Relaxed structures: InGaNSb

Biaxial strain was applied to InGaNSb in the (0001) plane. Positive strain is tensile. Indices refer to the conventional cell of the ordered crystal (P3m1). The atoms and the rest of the lattice relaxed, so that the only stress is the imposed one.

InGaNSb (P3m1), +2% biaxial strain in the (0001) plane, relaxed in PBEsol (VASP):
{"group": "P3m1", "cell": {"a": 3.953, "c": 6.506}, "sites": [["Ga", "1a", 0, 0, 0.5687], ["In", "1c", "2/3", "1/3", 0.9427], ["N", "1a", 0, 0, 0.8661], ["Sb", "1c", "2/3", "1/3", 0.3825]]}

InGaNSb (P3m1), +3% biaxial strain in the (0001) plane, relaxed in PBEsol (VASP):
{"group": "P3m1", "cell": {"a": 3.991, "c": 6.469}, "sites": [["Ga", "1a", 0, 0, 0.5675], ["In", "1c", "2/3", "1/3", 0.9419], ["N", "1a", 0, 0, 0.8666], ["Sb", "1c", "2/3", "1/3", 0.3839]]}

InGaNSb (P3m1), +3% biaxial strain in the (0001) plane, other dimensions held, relaxed in PBEsol (VASP):
{"group": "P3m1", "cell": {"a": 3.991, "c": 6.588}, "sites": [["Ga", "1a", 0, 0, 0.5692], ["In", "1c", "2/3", "1/3", 0.9428], ["N", "1a", 0, 0, 0.8641], ["Sb", "1c", "2/3", "1/3", 0.384]]}
